Ca4Sc6O13 (I-43m)

Ca4Sc6O13 was modelled from Ca4Al6O13 (I-43m) by replacing Al by Sc.

How was it computed?
We optimised the atoms and lattice with plane-wave HSE06 in our DFT code, keeping the symmetry. We then ran mBJ (VASP) on the result. For comparison we relaxed it with r2SCAN (our DFT code) and the machine-learned potential MACE-MPA-0.

Computing times, on virtual CPUs of a shared AMD EPYC server
Method | k-points | One run
HSE06 (our DFT code) | 4×4×4 | 57 s on 6 CPUs
r2SCAN (our DFT code) | 4×4×4 | 51 s on 1 CPU
mBJ (VASP) | 4×4×4 | not given
TM (VASP) | 4×4×4 | not given
HSE12s (our DFT code) | 2×2×2 | 81 s on 1 CPU
MACE-MPA-0 | n/a | under 1 s on 1 CPU
One run is the wall time to compute the 23-atom cell from scratch, at fixed geometry with those k-points, plus any analysis of its bands, orbitals and charges, which differs between methods. Semilocal runs correct the energies, forces and stresses of HSE12s (our DFT code) for a coarse k-mesh, and a single run's time leaves them out.

Where are the atoms?
{"space_group": "I-43m (No. 217)", "abc_angstrom": [9.381, 9.381, 9.381], "angles": [90, 90, 90], "sites": [["O", "2a", 0, 0, 0], ["O", "24g", 0.1134, 0.3693, 0.3693], ["Sc", "12d", 0, 0.25, 0.5], ["Ca", "8c", 0.3534, 0.3534, 0.3534]]}

Ca has 4 O at 2.26 to 2.38 Å; Sc has 4 O at 1.97 Å.

What does the calculation predict?
Property | Method and value
Band gap (eV) | HSE06 gives 5.18, r2SCAN gives 4.21, mBJ gives 5.98
Formation energy (eV/atom) | HSE06 gives −3.280, r2SCAN gives −3.389, MACE-MPA-0 gives −3.309
Volume per atom (Å³) | HSE06 gives 17.95, r2SCAN gives 17.92, MACE-MPA-0 gives 18.45
Bulk modulus (GPa) | MACE-MPA-0 gives 67
Harmonic-mean electron mass (m_e) | r2SCAN gives 0.567
Shear modulus (GPa) | MACE-MPA-0 gives 17
Debye temperature from elasticity (K) | MACE-MPA-0 gives 331
Highest TO phonon at Γ (cm⁻¹) | HSE06 gives 701, r2SCAN gives 692, MACE-MPA-0 gives 626

In HSE06 the gap is direct.

What is known of its stability?
At 0 K, HSE06 finds no imaginary vibration at the zone centre.